Computed properties of WRuO4 (P-421m)

The starting structure is that of RuO2 (P4_2/mnm), with 1/2 of the Ru replaced by W in one ordered arrangement.

Method
The DFT code relaxed the cell in PBEsol, with the DFT code's soft PAW datasets, plane waves to 420 eV, Gaussian smearing of 0.1 eV. That geometry also served for r2SCAN. A copy was also relaxed with the machine-learned potential PET-OMat-S.

Computing times, on virtual CPUs of a shared Intel Xeon (Granite Rapids) server
Method | k-points | One run
PBEsol | 7×7×6 | 70 s on 1 CPU
r2SCAN | 7×7×6 | 50 s on 1 CPU
PET-OMat-S | n/a | under 1 s on 1 CPU
One run is the wall time to compute the 12-atom cell from scratch, at fixed geometry with those k-points, plus any analysis of its bands, orbitals and charges, which differs between methods.

Spin-orbit coupling is left out of the properties listed below, though the crystal holds W.

Structure
data_WRuO4
_symmetry_space_group_name_H-M 'P-421m'
_symmetry_Int_Tables_number 113
_cell_length_a 4.758
_cell_length_b 4.758
_cell_length_c 5.669
_cell_angle_alpha 90
_cell_angle_beta 90
_cell_angle_gamma 90
loop_
_atom_site_label
_atom_site_fract_x
_atom_site_fract_y
_atom_site_fract_z
O1 0.2046 0.7046 0.1143
O2 0.2864 0.2136 0.3649
Ru1 0 0.5 0.3871
W1 0.5 0 0.1485

Properties
Property | Method and value
Band gap (eV) | r2SCAN gives 0.18
Formation energy (eV/atom) | PBEsol gives −1.667
Volume per atom (Å³) | PBEsol gives 10.70, PET-OMat-S gives 11.31
Bulk modulus (GPa) | PBEsol gives 290, PET-OMat-S gives 234
Shear modulus (GPa) | PBEsol gives 110, PET-OMat-S gives 102
Highest phonon at Γ (cm⁻¹) | PBEsol gives 839, PET-OMat-S gives 773

Stability
At 0 K, PBEsol finds no imaginary vibration at the zone centre.